Relaxed structures: VNbO4

One point defect at a time was put into VNbO4: O interstitial; H interstitial. The perfect cell has 24 atoms. Its lattice was held, and the atoms relaxed.

VNbO4 (Pmma), spin-polarized, relaxed in r2SCAN:
{"group": "Pmma", "cell": {"a": 6.202, "b": 3.971, "c": 8.594}, "sites": [["Nb", "2e", 0.25, 0, 0.1263], ["O", "2a", 0, 0, 0], ["O", "2d", 0, 0.5, 0.5], ["O", "2e", 0.25, 0, 0.348], ["O", "2f", 0.25, 0.5, 0.1668], ["V", "2f", 0.25, 0.5, 0.3986]]}

VNbO4 (Pmma), spin-polarized, relaxed in PBEsol:
{"group": "Pmma", "cell": {"a": 6.1, "b": 3.931, "c": 8.717}, "sites": [["Nb", "2e", 0.25, 0, 0.1275], ["O", "2a", 0, 0, 0], ["O", "2d", 0, 0.5, 0.5], ["O", "2e", 0.25, 0, 0.3484], ["O", "2f", 0.25, 0.5, 0.1698], ["V", "2f", 0.25, 0.5, 0.3971]]}

A neutral O interstitial in VNbO4 (Pmma), 24-atom cell, spin-polarized, relaxed in r2SCAN:
25
Lattice="-3.971 0 -6.2016 3.971 0 -6.2016 0 -8.5944 0" pbc="T T T"
O -0.109 -8.587 -10.952
Nb 0.283 -7.721 -9.302
O -0.03 -5.759 -9.302
O -1.986 -4.466 -7.803
O -0.109 -8.587 -7.652
O 1.986 -4.275 -7.69
V -1.986 -3.507 -6.324
O 0 -3.069 -6.202
O -1.986 -1.544 -6.207
O 1.986 -1.544 -6.196
Nb 0 -1.148 -6.202
V 1.986 -3.507 -6.079
O 0.109 -8.587 -4.751
O -1.986 -4.275 -4.713
O 1.986 -4.466 -4.6
Nb -0.283 -7.721 -3.101
O 1.986 -7.302 -3.101
O -1.986 -6.721 -3.101
O 0.03 -5.759 -3.101
V 1.986 -5.464 -3.101
V -1.986 -4.95 -3.101
O -1.986 -0.271 -3.101
O 0.109 -8.587 -1.451
O 0 -3.069 0
Nb 0 -1.148 0

A neutral O interstitial in VNbO4 (Pmma), 24-atom cell, spin-polarized, relaxed in PBEsol:
25
Lattice="-3.9305 0 -6.1002 3.9305 0 -6.1002 0 -8.7172 0" pbc="T T T"
O -0.146 -0.01 -10.767
Nb 0.258 -7.825 -9.15
O -0.014 -5.831 -9.15
O -1.965 -4.54 -7.65
O 1.965 -4.306 -7.585
O -0.146 -0.01 -7.534
V -1.965 -3.537 -6.192
O 0 -3.117 -6.1
O -1.965 -1.581 -6.055
O 1.965 -1.581 -6.145
Nb 0 -1.178 -6.1
V 1.965 -3.537 -6.008
O 0.146 -0.01 -4.667
O 1.965 -4.54 -4.55
O -1.965 -4.306 -4.616
Nb -0.258 -7.825 -3.05
O 1.965 -7.367 -3.05
O -1.965 -6.834 -3.05
O 0.014 -5.831 -3.05
V 1.965 -5.52 -3.05
V -1.965 -5.074 -3.05
O -1.965 -0.243 -3.05
O 0.146 -0.01 -1.434
O 0 -3.117 0
Nb 0 -1.178 0

A neutral H interstitial in VNbO4 (Pmma), 24-atom cell, spin-polarized, relaxed in r2SCAN:
25
Lattice="-3.971 0 -6.2016 3.971 0 -6.2016 0 -8.5944 0" pbc="T T T"
O -0.04 -0.007 -10.927
Nb 0.129 -7.65 -9.302
O -0.018 -5.714 -9.302
O -1.986 -4.394 -7.791
O 1.986 -4.342 -7.704
O -0.04 -0.007 -7.678
V -1.986 -3.496 -6.294
O 0 -3.066 -6.202
O -1.986 -1.518 -6.221
O 1.986 -1.518 -6.182
Nb 0 -1.149 -6.202
V 1.986 -3.496 -6.11
O -1.986 -4.342 -4.699
O 0.04 -0.007 -4.726
O 1.986 -4.394 -4.612
Nb -0.129 -7.65 -3.101
O 1.986 -7.309 -3.101
O -1.986 -6.885 -3.101
O 0.018 -5.714 -3.101
V 1.986 -5.365 -3.101
V -1.986 -5.057 -3.101
H -1.986 -0.355 -3.101
O 0.04 -0.007 -1.476
O 0 -3.066 0
Nb 0 -1.149 0

A neutral H interstitial in VNbO4 (Pmma), 24-atom cell, spin-polarized, relaxed in PBEsol:
25
Lattice="-3.9305 0 -6.1002 3.9305 0 -6.1002 0 -8.7172 0" pbc="T T T"
O -0.055 -0.025 -10.741
Nb 0.12 -7.748 -9.15
O -0.012 -5.787 -9.15
O -1.965 -4.476 -7.654
O 1.965 -4.387 -7.574
O -0.055 -0.025 -7.56
V -1.965 -3.532 -6.168
O 0 -3.117 -6.1
O -1.965 -1.568 -6.092
O 1.965 -1.568 -6.109
Nb 0 -1.181 -6.1
V 1.965 -3.532 -6.032
O -1.965 -4.387 -4.626
O 0.055 -0.025 -4.641
O 1.965 -4.476 -4.547
Nb -0.12 -7.748 -3.05
O 1.965 -7.376 -3.05
O -1.965 -6.97 -3.05
O 0.012 -5.787 -3.05
V 1.965 -5.436 -3.05
V -1.965 -5.158 -3.05
H -1.965 -0.274 -3.05
O 0.055 -0.025 -1.459
O 0 -3.117 0
Nb 0 -1.181 0
